Na2Mg2CTe (Pmm2)

Na2Mg2CTe was derived from K2Zn2CTe (Pmm2; itself made from KZnAs by substitution) by replacing K by Na, then replacing Zn by Mg.

How was it computed?
PBEsol: plane-wave DFT (GPAW), gave the structure
PET-OMat-S: machine-learned potential, relaxed for itself

Computing times, on virtual CPUs of a shared server
Method | k-points | One run
PBEsol (GPAW) | 10×8×6 | 5 min on 2 CPUs
PET-OMat-S | n/a | under 1 s on 1 CPU
One run is the wall time to compute the 6-atom cell from scratch, at fixed geometry with those k-points, plus any analysis of its bands, orbitals and charges, which differs between methods.

A machine-learned potential finds that this structure, once disturbed, distorts and gains at least 47 meV per atom. The density of states is a broadened average over interpolated bands, and can be 20% or more from the value at the Fermi level itself. The orbitals' densities at the program's own Fermi level add up to more than the PBEsol density of states. Two such values in three are over 10% too low, and some by half. The formation energy's elemental references include diamond-cubic C.

Where are the atoms?
The crystal is orthorhombic (Pmm2). Its primitive cell in extended XYZ format, in Å:
6
Lattice="4.1614 0 0 0 4.7082 0 0 0 7.3225" pbc="T T T"
C 2.081 2.354 2.151
Na 2.081 0 0.592
Na 0 0 3.686
Mg 0 2.354 1.615
Mg 2.081 2.354 4.23
Te 0 2.354 6.032

What does the calculation predict?
Property | PBEsol | PET-OMat-S
Formation energy (eV/atom) | 0.096 | 0.048
Volume per atom (Å³) | 23.91 | 24.69
Density of states at E_F (states/eV per atom) | 0.05 | n/a

It has no band gap in PBEsol, and the states at the Fermi level are mainly C p. Local-orbital optB88-vdW in the program CP2K has no result, as it failed a test of convergence.

What is known of its stability?
At 0 K, PET-OMat-S finds it unstable, with imaginary vibration at the zone centre (down to 71i cm⁻¹). In PBEsol it is unstable against its elements.